Relaxed structures: LaAg5F8

The amount of Hg in LaAg5F8 was varied, by putting it in place of one Ag atom (site 2 of 2) in cells of 28 and 14 atoms. In each cell the atoms and the lattice relaxed.

LaAg5F8 (I-4m2), relaxed in PBEsol:
{"group": "I-4m2", "cell": {"a": 7.572, "c": 7.329}, "sites": [["Ag", "2a", 0, 0, 0], ["Ag", "8i", 0, 0.2436, 0.3177], ["F", "8i", 0, 0.2064, 0.636], ["F", "8i", 0, 0.3087, 0.0156], ["La", "2d", 0, 0.5, 0.75]]}

Hg substituting for Ag (site 2 of 2) in LaAg5F8 (I-4m2), 10% Hg, relaxed in r2SCAN:
28
Lattice="-0.587 0 8.4016 -6.9387 0 0.5831 0 -7.33 0" pbc="T T T"
F -2.166 0 0.433
Ag -1.413 -3.665 1.579
F -3.395 -5.062 1.708
F -3.395 -2.268 1.708
Hg -5.512 -3.665 1.909
La -3.553 0 2.38
F -5.939 0 2.635
F -1.426 0 3.358
Ag -6.743 -5.463 3.763
Ag -6.743 -1.867 3.763
F -1.524 -3.665 3.949
Ag -3.858 -3.665 4.112
F -3.95 -6.009 4.456
F -3.95 -1.321 4.456
F -5.88 -3.665 5.194
Ag -2.251 0 5.729
Ag -5.28 0 5.96
F -7.217 -5.933 6.206
F -7.217 -1.397 6.206
La -0.614 -3.665 6.277
F -3.036 -3.665 6.415
Ag -3.734 -5.509 7.611
Ag -3.734 -1.821 7.611
F -5.477 -3.665 8.072
Ag -0.609 0 8.064
F -1.175 -5.042 8.201
F -1.175 -2.288 8.201
F -5.273 0 8.432

Hg substituting for Ag (site 2 of 2) in LaAg5F8 (I-4m2), 10% Hg, relaxed in PBEsol:
28
Lattice="-0.5877 0 8.4422 -6.844 0 0.5931 0 -7.2523 0" pbc="T T T"
F -2.12 0 0.512
Ag -1.365 -3.626 1.605
F -3.331 -5.01 1.704
F -3.331 -2.242 1.704
Hg -5.426 -3.626 1.92
La -3.527 0 2.402
F -5.904 0 2.627
F -1.433 0 3.411
Ag -6.649 -5.388 3.774
Ag -6.649 -1.864 3.774
F -1.54 -3.626 3.996
Ag -3.826 -3.626 4.144
F -3.934 -5.935 4.449
F -3.934 -1.317 4.449
F -5.812 -3.626 5.239
Ag -2.258 0 5.766
Ag -5.181 0 6.014
F -7.116 -5.87 6.235
F -7.116 -1.382 6.235
La -0.607 -3.626 6.313
F -3.02 -3.626 6.486
Ag -3.646 -5.5 7.641
Ag -3.646 -1.752 7.641
Ag -0.643 0 8.034
F -5.411 -3.626 8.127
F -1.139 -4.999 8.237
F -1.139 -2.253 8.237
F -5.219 0 8.483

Hg substituting for Ag (site 2 of 2) in LaAg5F8 (I-4m2), 20% Hg, relaxed in r2SCAN:
14
Lattice="-3.7062 3.6643 4.5414 3.161 -3.6643 4.0104 3.7062 3.6643 -4.5414" pbc="T T T"
Ag 3.869 1.786 -1.319
F 2.118 3.664 -0.92
F 4.804 0 0.135
F 3.514 2.274 1.139
Hg 1.443 3.664 1.353
La 3.233 0 1.847
F 0.818 0 1.997
Ag 0.162 1.879 3.223
Ag 3.115 3.664 3.612
F 2.687 -1.378 3.796
F 2.687 1.378 3.796
F -1.454 3.664 4.033
Ag 1.781 0 5.583
F -0.193 1.39 5.68

Hg substituting for Ag (site 2 of 2) in LaAg5F8 (I-4m2), 20% Hg, relaxed in PBEsol:
14
Lattice="-3.6661 3.6258 4.5357 3.1492 -3.6258 4.0236 3.6661 3.6258 -4.5357" pbc="T T T"
Ag 3.844 1.719 -1.329
F 2.078 3.626 -0.912
F 4.765 0 0.166
F 3.501 2.248 1.127
Hg 1.434 3.626 1.341
La 3.206 0 1.866
F 0.805 0 2.06
Ag 0.178 1.907 3.206
Ag 3.081 3.626 3.6
F 2.707 -1.386 3.803
F 2.707 1.386 3.803
F -1.465 3.626 4.08
Ag 1.795 0 5.6
F -0.165 1.377 5.663
